Relaxed structures: SrAu2Zn2

The amount of Cd in SrAu2Zn2 was varied, by putting it in place of one Zn atom in cells of 25 and 10 atoms. In each cell the atoms and the lattice relaxed.

SrAu2Zn2 (I4/mmm), relaxed in r2SCAN (our DFT code):
{"group": "I4/mmm", "cell": {"a": 4.26, "c": 11.75}, "sites": [["Au", "4e", 0, 0, 0.3798], ["Sr", "2a", 0, 0, 0], ["Zn", "4d", 0, 0.5, 0.25]]}

SrAu2Zn2 (I4/mmm), relaxed in PBEsol (VASP):
{"group": "I4/mmm", "cell": {"a": 4.207, "c": 11.752}, "sites": [["Au", "4e", 0, 0, 0.3817], ["Sr", "2a", 0, 0, 0], ["Zn", "4d", 0, 0.5, 0.25]]}

SrAu2Zn2 (I4/mmm), relaxed in PBEsol+SOC (our DFT code):
{"group": "I4/mmm", "cell": {"a": 4.226, "c": 11.564}, "sites": [["Au", "4e", 0, 0, 0.3809], ["Sr", "2a", 0, 0, 0], ["Zn", "4d", 0, 0.5, 0.25]]}

SrAu2Zn2 (I4/mmm), relaxed in BEEF-vdW (VASP):
{"group": "I4/mmm", "cell": {"a": 4.307, "c": 12.333}, "sites": [["Au", "4e", 0, 0, 0.383], ["Sr", "2a", 0, 0, 0], ["Zn", "4d", 0, 0.5, 0.25]]}

SrAu2Zn2 (I4/mmm), relaxed in r2SCAN+SOC (our DFT code):
{"group": "I4/mmm", "cell": {"a": 4.271, "c": 11.609}, "sites": [["Au", "4e", 0, 0, 0.3794], ["Sr", "2a", 0, 0, 0], ["Zn", "4d", 0, 0.5, 0.25]]}

SrAu2Zn2 (I4/mmm), relaxed in HSE06 (our DFT code):
{"group": "I4/mmm", "cell": {"a": 4.272, "c": 11.991}, "sites": [["Au", "4e", 0, 0, 0.382], ["Sr", "2a", 0, 0, 0], ["Zn", "4d", 0, 0.5, 0.25]]}

Cd substituting for Zn in SrAu2Zn2 (I4/mmm), 10% Cd, relaxed in r2SCAN (our DFT code):
{"group": "I-4", "cell": {"a": 9.55, "c": 11.849}, "sites": [["Au", "4f", 0, 0.5, 0.1308], ["Au", "8g", 0.1005, 0.1996, 0.6294], ["Au", "8g", 0.106, 0.2115, 0.8665], ["Cd", "2a", 0, 0, 0], ["Sr", "2d", 0, 0.5, 0.75], ["Sr", "8g", 0.0983, 0.1991, 0.2499], ["Zn", "2b", 0, 0, 0.5], ["Zn", "8g", 0.0965, 0.701, 0.4982], ["Zn", "8g", 0.0999, 0.6987, 0.0003]]}

Cd substituting for Zn in SrAu2Zn2 (I4/mmm), 10% Cd, relaxed in PBEsol (VASP):
{"group": "I-4", "cell": {"a": 9.446, "c": 11.813}, "sites": [["Au", "4f", 0, 0.5, 0.1325], ["Au", "8g", 0.1002, 0.1999, 0.6311], ["Au", "8g", 0.1063, 0.2117, 0.8651], ["Cd", "2a", 0, 0, 0], ["Sr", "2d", 0, 0.5, 0.75], ["Sr", "8g", 0.098, 0.1987, 0.2493], ["Zn", "2b", 0, 0, 0.5], ["Zn", "8g", 0.0965, 0.7013, 0.4979], ["Zn", "8g", 0.0998, 0.6988, 0.0003]]}

Cd substituting for Zn in SrAu2Zn2 (I4/mmm), 10% Cd, relaxed in PBEsol+SOC (our DFT code):
{"group": "I-4", "cell": {"a": 9.447, "c": 11.712}, "sites": [["Au", "4f", 0, 0.5, 0.1323], ["Au", "8g", 0.1002, 0.2003, 0.6306], ["Au", "8g", 0.1058, 0.211, 0.865], ["Cd", "2a", 0, 0, 0], ["Sr", "2d", 0, 0.5, 0.75], ["Sr", "8g", 0.0983, 0.1988, 0.2497], ["Zn", "2b", 0, 0, 0.5], ["Zn", "8g", 0.097, 0.701, 0.498], ["Zn", "8g", 0.0995, 0.6992, 0.0005]]}

Cd substituting for Zn in SrAu2Zn2 (I4/mmm), 10% Cd, relaxed in BEEF-vdW (VASP):
{"group": "I-4", "cell": {"a": 9.693, "c": 12.359}, "sites": [["Au", "4f", 0, 0.5, 0.1334], ["Au", "8g", 0.1, 0.1991, 0.6323], ["Au", "8g", 0.1064, 0.2121, 0.8641], ["Cd", "2a", 0, 0, 0], ["Sr", "2d", 0, 0.5, 0.75], ["Sr", "8g", 0.0981, 0.199, 0.249], ["Zn", "2b", 0, 0, 0.5], ["Zn", "8g", 0.0965, 0.7012, 0.4979], ["Zn", "8g", 0.1006, 0.698, 0.0001]]}

Cd substituting for Zn in SrAu2Zn2 (I4/mmm), 10% Cd, relaxed in r2SCAN+SOC (our DFT code):
{"group": "I-4", "cell": {"a": 9.562, "c": 11.733}, "sites": [["Au", "4f", 0, 0.5, 0.1306], ["Au", "8g", 0.1007, 0.1999, 0.6289], ["Au", "8g", 0.1057, 0.2111, 0.8663], ["Cd", "2a", 0, 0, 0], ["Sr", "2d", 0, 0.5, 0.75], ["Sr", "8g", 0.0984, 0.1992, 0.2502], ["Zn", "2b", 0, 0, 0.5], ["Zn", "8g", 0.0968, 0.7008, 0.4983], ["Zn", "8g", 0.0996, 0.6991, 0.0004]]}

Cd substituting for Zn in SrAu2Zn2 (I4/mmm), 10% Cd, relaxed in HSE06 (our DFT code):
{"group": "I-4", "cell": {"a": 9.599, "c": 12.033}, "sites": [["Au", "4f", 0, 0.5, 0.1325], ["Au", "8g", 0.1004, 0.1999, 0.6311], ["Au", "8g", 0.1055, 0.2105, 0.8649], ["Cd", "2a", 0, 0, 0], ["Sr", "2d", 0, 0.5, 0.75], ["Sr", "8g", 0.0981, 0.199, 0.25], ["Zn", "2b", 0, 0, 0.5], ["Zn", "8g", 0.0972, 0.7008, 0.4985], ["Zn", "8g", 0.0999, 0.6986, 0.0004]]}

Cd substituting for Zn in SrAu2Zn2 (I4/mmm), 25% Cd, relaxed in r2SCAN (our DFT code):
10
Lattice="4.3019 4.3019 0 4.3062 -4.3062 0 -2.151 -2.151 -5.9653" pbc="T T T"
Au 0.106 -0.004 -4.573
Au 4.198 0.002 -4.573
Cd 2.154 -4.305 -2.983
Zn 0.001 -2.152 -2.983
Zn 4.305 -2.154 -2.983
Zn 2.152 -0.001 -2.983
Au 2.149 -2.047 -1.392
Au 2.155 2.045 -1.392
Sr 4.288 -4.288 0
Sr 4.322 -0.02 0

Cd substituting for Zn in SrAu2Zn2 (I4/mmm), 25% Cd, relaxed in PBEsol (VASP):
10
Lattice="4.2479 4.2479 0 4.2507 -4.2507 0 -2.1239 -2.1239 -5.9624" pbc="T T T"
Au 0.107 -0.006 -4.591
Au 4.142 0.004 -4.591
Cd 2.126 -4.25 -2.981
Zn 0.001 -2.125 -2.981
Zn 4.25 -2.126 -2.981
Zn 2.125 -0.001 -2.981
Au 2.12 -2.018 -1.372
Au 2.13 2.017 -1.372
Sr 4.227 -4.227 0
Sr 4.273 -0.025 0

Cd substituting for Zn in SrAu2Zn2 (I4/mmm), 25% Cd, relaxed in PBEsol+SOC (our DFT code):
10
Lattice="4.2393 4.2393 0 4.2449 -4.2449 0 -2.1197 -2.1197 -5.9299" pbc="T T T"
Au 0.104 -0.006 -4.564
Au 4.138 0.004 -4.564
Cd 2.124 -4.243 -2.965
Zn 0.001 -2.121 -2.965
Zn 4.243 -2.124 -2.965
Zn 2.121 -0.001 -2.965
Au 2.116 -2.019 -1.366
Au 2.126 2.016 -1.366
Sr 4.221 -4.221 0
Sr 4.266 -0.026 0

Cd substituting for Zn in SrAu2Zn2 (I4/mmm), 25% Cd, relaxed in BEEF-vdW (VASP):
10
Lattice="4.3504 4.3504 0 4.3517 -4.3517 0 -2.1752 -2.1752 -6.268" pbc="T T T"
Au 0.112 -0.004 -4.845
Au 4.239 0.004 -4.845
Cd 2.176 -4.351 -3.134
Zn 0 -2.176 -3.134
Zn 4.351 -2.176 -3.134
Zn 2.176 0 -3.134
Au 2.172 -2.064 -1.423
Au 2.179 2.063 -1.423
Sr 4.329 -4.329 0
Sr 4.374 -0.023 0

Cd substituting for Zn in SrAu2Zn2 (I4/mmm), 25% Cd, relaxed in r2SCAN+SOC (our DFT code):
10
Lattice="4.2986 4.2986 0 4.3046 -4.3046 0 -2.1493 -2.1493 -5.9262" pbc="T T T"
Au 0.105 -0.004 -4.543
Au 4.196 0.001 -4.543
Cd 2.154 -4.303 -2.963
Zn 0.002 -2.151 -2.963
Zn 4.303 -2.154 -2.963
Zn 2.151 -0.002 -2.963
Au 2.148 -2.047 -1.383
Au 2.154 2.044 -1.383
Sr 4.286 -4.286 0
Sr 4.32 -0.021 0

Cd substituting for Zn in SrAu2Zn2 (I4/mmm), 25% Cd, relaxed in HSE06 (our DFT code):
10
Lattice="4.334 4.334 0 4.3288 -4.3288 0 -2.167 -2.167 -6.0412" pbc="T T T"
Au 0.101 -0.004 -4.647
Au 4.23 0.007 -4.647
Cd 2.163 -4.33 -3.021
Zn -0.001 -2.166 -3.021
Zn 4.33 -2.163 -3.021
Zn 2.166 0.001 -3.021
Au 2.16 -2.063 -1.394
Au 2.171 2.066 -1.394
Sr 4.31 -4.31 0
Sr 4.35 -0.016 0
